Crystal record: CoCd2TeO6 (Fm-3m)

CoCd2TeO6 was derived from MgPb2TeO6 (Fm-3m) by replacing Mg by Co, then replacing Pb by Cd.

Method
The geometry is from PBE (Quantum ESPRESSO, 100 Ry cutoff) under symmetry constraints. Values from the machine-learned potential PET-OMat-S follow a separate relaxation.

Computing times, on virtual CPUs of a shared server
Method | k-points | One run
PBE (Quantum ESPRESSO) | 7×7×7 | 3.2 min on 8 CPUs
revTPSS (VASP) | 7×7×7 | not given
PET-OMat-S | n/a | under 1 s on 1 CPU
One run is the wall time to compute the 10-atom cell from scratch, at fixed geometry with those k-points, plus any analysis of its bands, orbitals and charges, which differs between methods.

A machine-learned potential finds that this structure, once disturbed, distorts and gains at least 245 meV per atom. The density of states is a broadened average over interpolated bands, and can be 20% or more from the value at the Fermi level itself. PBE often misses the gap of magnetic compounds like this one. The spins were started parallel, and another order may lie lower.

Properties
Property | PBE | PET-OMat-S
Formation energy (eV/atom) | −0.657 | n/a
Spin moment per atom (μB) | 0.32 | n/a
Volume per atom (Å³) | 12.31 | 12.33
Density of states at E_F (states/eV per atom) | 0.61 | n/a

It has no band gap in PBE, and the states at the Fermi level are mainly Co d. In GPAW, PBE gives a formation energy of −0.728 eV/atom.

Stability
At 0 K, PET-OMat-S finds it unstable, with imaginary vibration at the zone centre (down to 304i cm⁻¹).

Structure
data_CoCd2TeO6
_symmetry_space_group_name_H-M 'Fm-3m'
_symmetry_Int_Tables_number 225
_cell_length_a 7.896
_cell_length_b 7.896
_cell_length_c 7.896
_cell_angle_alpha 90
_cell_angle_beta 90
_cell_angle_gamma 90
loop_
_atom_site_label
_atom_site_fract_x
_atom_site_fract_y
_atom_site_fract_z
O1 0 0 0.2526
Co1 0 0 0
Te1 0 0 0.5
Cd1 0.25 0.25 0.25